Relaxed structures: Co2MnGa

In Co2MnGa, one Co atom in 16 was replaced by Fe or Ni. All runs used one cell of 32 atoms, in which the atoms and the lattice relaxed.

Fe substituting for Co in Co2MnGa (Fm-3m), 1 in 16, spin-polarized, relaxed in r2SCAN:
{"group": "F-43m", "cell": {"a": 11.405}, "sites": [["Co", "4b", 0, 0, 0.5], ["Co", "4c", 0.25, 0.25, 0.25], ["Co", "4d", 0.25, 0.25, 0.75], ["Co", "24f", 0, 0, 0.2458], ["Co", "24g", 0.0002, 0.25, 0.25], ["Fe", "4a", 0, 0, 0], ["Ga", "16e", 0.1242, 0.1242, 0.3758], ["Ga", "16e", 0.1278, 0.1278, 0.8722], ["Mn", "16e", 0.1245, 0.1245, 0.6245], ["Mn", "16e", 0.1285, 0.1285, 0.1285]]}

Fe substituting for Co in Co2MnGa (Fm-3m), 1 in 16, spin-polarized, relaxed in PBEsol (doubtful):
{"group": "F-43m", "cell": {"a": 11.27}, "sites": [["Co", "4b", 0, 0, 0.5], ["Co", "4c", 0.25, 0.25, 0.25], ["Co", "4d", 0.25, 0.25, 0.75], ["Co", "24f", 0, 0, 0.2492], ["Co", "24g", 0.0005, 0.25, 0.25], ["Fe", "4a", 0, 0, 0], ["Ga", "16e", 0.1249, 0.1249, 0.3751], ["Ga", "16e", 0.126, 0.126, 0.874], ["Mn", "16e", 0.1249, 0.1249, 0.6249], ["Mn", "16e", 0.125, 0.125, 0.125]]}

Ni substituting for Co in Co2MnGa (Fm-3m), 1 in 16, spin-polarized, relaxed in r2SCAN:
{"group": "F-43m", "cell": {"a": 11.367}, "sites": [["Co", "4b", 0, 0, 0.5], ["Co", "4c", 0.25, 0.25, 0.25], ["Co", "4d", 0.25, 0.25, 0.75], ["Co", "24f", 0, 0, 0.2494], ["Co", "24g", 0.0003, 0.25, 0.75], ["Ga", "16e", 0.1247, 0.1247, 0.3753], ["Ga", "16e", 0.1255, 0.1255, 0.8745], ["Mn", "16e", 0.125, 0.125, 0.625], ["Mn", "16e", 0.1262, 0.1262, 0.1262], ["Ni", "4a", 0, 0, 0]]}

Ni substituting for Co in Co2MnGa (Fm-3m), 1 in 16, spin-polarized, relaxed in PBEsol:
{"group": "F-43m", "cell": {"a": 11.279}, "sites": [["Co", "4b", 0, 0, 0.5], ["Co", "4c", 0.25, 0.25, 0.25], ["Co", "4d", 0.25, 0.25, 0.75], ["Co", "24f", 0, 0, 0.2496], ["Co", "24g", 0.0001, 0.25, 0.75], ["Ga", "16e", 0.1248, 0.1248, 0.3752], ["Ga", "16e", 0.1254, 0.1254, 0.8746], ["Mn", "16e", 0.1251, 0.1251, 0.6251], ["Mn", "16e", 0.1261, 0.1261, 0.1261], ["Ni", "4a", 0, 0, 0]]}
